Relaxed structures: SiCO4

In SiCO4, every Si atom was replaced by Ge or Sn. Each began in the structure of SiCO4, and the atoms and the lattice relaxed within its symmetry.

GeCO4 (P2), held on the lattice of SiCO4, relaxed in PBEsol:
{"group": "P2", "cell": {"a": 4.951, "b": 4.378, "c": 7.935, "beta": 91.24}, "sites": [["C", "1a", 0, 0.5439, 0], ["C", "2e", 0.2759, 0.7111, 0.7578], ["Ge", "1b", 0, 0.0764, 0.5], ["Ge", "2e", 0.3897, 0.2198, 0.2092], ["O", "2e", 0.0485, 0.7482, 0.8634], ["O", "2e", 0.1964, 0.3088, 0.3799], ["O", "2e", 0.2223, 0.3593, 0.0279], ["O", "2e", 0.234, 0.8454, 0.6055], ["O", "2e", 0.3128, 0.4082, 0.7283], ["O", "2e", 0.4905, 0.8391, 0.1676]]}
